EuPt8NiAl2 (I41/amd)

The starting structure is that of NdNi9Si2 (I41/amd), with Nd replaced by Eu, Si replaced by Al, and the Ni on one of its sites replaced by Pt.

Method
VASP relaxed the atoms and the lattice in PBE+U, with PBE PAW potentials (Al, Ni_pv, Eu, Pt), a 520 eV cutoff, Gaussian smearing of 0.1 eV, U = 6 eV on Eu f and 5×5×5 k-points along the computed cell's own vectors. The spins are collinear and spin–orbit coupling is left out, so no moment has an orbital part. An atom's moment is the part within a sphere round it, so the atoms' moments needn't add up to the cell's. In a test, a search of spin orders like the one below ended with antiparallel spins for three in four known antiferromagnets, and with parallel ones for seven in eight ferromagnets.

Computing times, on virtual CPUs of a shared Intel Xeon server
Method | k-points | Work | Runs | Total CPU time
PBE+U (VASP) | 5×5×5 | 1 cell of 24 atoms, relaxed | 4 | 27 h
A total includes any relaxation, mostly from another method's geometry, and further runs for band edges, spin states, other properties or references, whose cells and meshes can differ.

The PBE+U formation energy is against the pure elements, each relaxed by the same method, and has no fitted corrections. In a test on known compounds, such values lay typically 0.05 eV per atom from measured enthalpies, and over 0.18 in one case of ten. It doesn't show whether the crystal is stable against other compounds.

Results
Property | Method and value
Net spin moment of the 24-atom cell | PBE+U gives 13.50 μB
Formation energy | PBE+U gives −0.601 eV/atom
Volume | PBE+U gives 16.73 Å³ per atom

In PBE+U the state given has parallel spins, and no gap or one of under 0.1 eV. Its spins started with sizes of 1.5 μB on Ni and 7 μB on Eu. The crystal was first relaxed from a start with the spin of Eu opposed to those of the 3d metals, and two other patterns of signs were then tried at that geometry. The first state is the one given. The nearest other had antiparallel spins that cancel, and lay within 1 meV per atom of Eu of it, above or below. So small a difference leaves the true order open. The relaxation kept the symmetry of the atoms and their starting spins. Any distortions of under 0.02 Å were then averaged out.

Structure
The crystal is tetragonal, I41/amd (No. 141, origin choice 1), with a = 10.871 Å, c = 6.795 Å. These and the sites are of the conventional cell, and the computed one has 24 atoms.

Element | Site | Position | Spin moment in PBE+U (μB)
Al | 8c | 0, 1/4, 0.1250 | 0.00
Ni | 4a | 0, 0, 0 | −0.14
Eu | 4b | 0, 0, 1/2 | 6.67
Pt | 32i | 0.1942, 0.1214, 0.1931 | −0.02